Relaxed structures: MoSeTe

The Se and Te atoms of MoSeTe were arranged in different patterns on the sites that they share. All patterns used one cell of 12 atoms with 8 of these sites, and the atoms and the lattice relaxed.

MoSeTe (P-6m2), P-6m2 order with 0% unlike pairs, relaxed in rev-vdW-DF2 (VASP):
{"group": "P-6m2", "cell": {"a": 3.416, "c": 13.538}, "sites": [["Mo", "1a", 0, 0, 0], ["Mo", "1d", "1/3", "2/3", 0.5], ["Se", "2g", 0, 0, 0.3788], ["Te", "2h", "1/3", "2/3", 0.1375]]}

MoSeTe (P-6m2), P-6m2 order with 7% unlike pairs, relaxed in rev-vdW-DF2 (VASP):
{"group": "P-6m2", "cell": {"a": 3.417, "c": 27.12}, "sites": [["Mo", "1c", "1/3", "2/3", 0], ["Mo", "1d", "1/3", "2/3", 0.5], ["Mo", "2g", 0, 0, 0.2355], ["Se", "2g", 0, 0, 0.0604], ["Se", "2h", "1/3", "2/3", 0.1756], ["Te", "2g", 0, 0, 0.4314], ["Te", "2h", "1/3", "2/3", 0.3046]]}
